Relaxed structures: Mg2Ge

In Mg2Ge, one Ge atom in 8 was replaced by Al, In or Sb. All runs used one cell of 24 atoms, in which the atoms and the lattice relaxed.

Al substituting for Ge in Mg2Ge (Fm-3m), 1 in 8, spin-polarized, relaxed in r2SCAN (VASP):
{"group": "Fm-3m", "cell": {"a": 12.78}, "sites": [["Al", "4a", 0, 0, 0], ["Ge", "4b", 0, 0, 0.5], ["Ge", "24d", 0, 0.25, 0.25], ["Mg", "32f", 0.1249, 0.1249, 0.3751], ["Mg", "32f", 0.1255, 0.1255, 0.1255]]}

Al substituting for Ge in Mg2Ge (Fm-3m), 1 in 8, spin-polarized, relaxed in PBEsol (Quantum ESPRESSO):
{"group": "Fm-3m", "cell": {"a": 12.779}, "sites": [["Al", "4a", 0, 0, 0], ["Ge", "4b", 0, 0, 0.5], ["Ge", "24d", 0, 0.25, 0.25], ["Mg", "32f", 0.125, 0.125, 0.375], ["Mg", "32f", 0.1253, 0.1253, 0.1253]]}

In substituting for Ge in Mg2Ge (Fm-3m), 1 in 8, spin-polarized, relaxed in r2SCAN (VASP):
{"group": "Fm-3m", "cell": {"a": 12.818}, "sites": [["Ge", "4b", 0, 0, 0.5], ["Ge", "24d", 0, 0.25, 0.25], ["In", "4a", 0, 0, 0], ["Mg", "32f", 0.1247, 0.1247, 0.3753], ["Mg", "32f", 0.1267, 0.1267, 0.1267]]}

In substituting for Ge in Mg2Ge (Fm-3m), 1 in 8, spin-polarized, relaxed in PBEsol (Quantum ESPRESSO):
{"group": "Fm-3m", "cell": {"a": 12.818}, "sites": [["Ge", "4b", 0, 0, 0.5], ["Ge", "24d", 0, 0.25, 0.25], ["In", "4a", 0, 0, 0], ["Mg", "32f", 0.1247, 0.1247, 0.3753], ["Mg", "32f", 0.127, 0.127, 0.127]]}
